Orthorhombic Na2CdSiS2Se2 from first principles

Na2CdSiS2Se2 was derived from Ag2HgSiS2Se2 (Fmm2) by replacing Ag by Na, then replacing Hg by Cd.

How was it computed?
Our DFT code relaxed the cell in r2SCAN, with our DFT code's soft PAW datasets, plane waves to 500 eV, Gaussian smearing of 0.1 eV. A copy was also relaxed with the hybrid HSE06 (our DFT code) and PBEsol (our DFT code).

Computing times, on virtual CPUs of a shared AMD EPYC server
Method | k-points | One run
r2SCAN (our DFT code) | 7×7×7 | 2.5 min on 1 CPU
PBEsol (our DFT code) | 7×7×7 | 88 s on 1 CPU
rSCAN (VASP) | 7×7×7 | not given
r2SCAN-L (VASP) | 7×7×7 | not given
DD-PBE0 (our DFT code) | 4×4×4 | 58 s on 2 CPUs
HSE06 (our DFT code) | 7×7×7 | 70 s on 8 CPUs
One run is the wall time to compute the 8-atom cell from scratch, at fixed geometry with those k-points, plus any analysis of its bands, orbitals and charges, which differs between methods. One run of DD-PBE0 (our DFT code) leaves out the run for its permittivity.

The formation energy's elemental references include the S8 molecule.

Where are the atoms?
The crystal is orthorhombic, Fmm2 (No. 42), with a = 7.880 Å, b = 8.118 Å, c = 13.040 Å. Its sites are Si 4a (0, 0, 0.7338); S 8d (0.284, 0, 0.1349); Se 8c (0, 0.281, 0.3433); Na 8b (1/4, 1/4, 0.4975); Cd 4a (0, 0, 0.2388). Na has 2 S at 2.72 and 2 Se at 2.83 Å; Cd has 2 S at 2.61 and 2 Se at 2.66 Å; Si has 2 S at 2.14 and 2 Se at 2.28 Å.

What does the calculation predict?
Band gap (eV): r2SCAN gives 1.68, HSE06 gives 2.20, PBEsol gives 1.14
Formation energy (eV/atom): r2SCAN gives −0.968, HSE06 gives −0.923, PBEsol gives −0.793
Volume per atom (Å³): r2SCAN gives 26.07, HSE06 gives 26.22, PBEsol gives 25.72
Harmonic-mean electron mass (m_e): r2SCAN gives 0.245, HSE06 gives 0.243, PBEsol gives 0.222
Highest TO phonon at Γ (cm⁻¹): r2SCAN gives 490, HSE06 gives 498, PBEsol gives 488

In r2SCAN the gap is indirect; the valence edge is mainly Se p. The hybrid DD-PBE0 in our DFT code disagrees on the band gap, giving 2.79 eV.

What is known of its stability?
At 0 K, r2SCAN finds no imaginary vibration at the zone centre, though PBEsol finds almost no stiffness against one strain.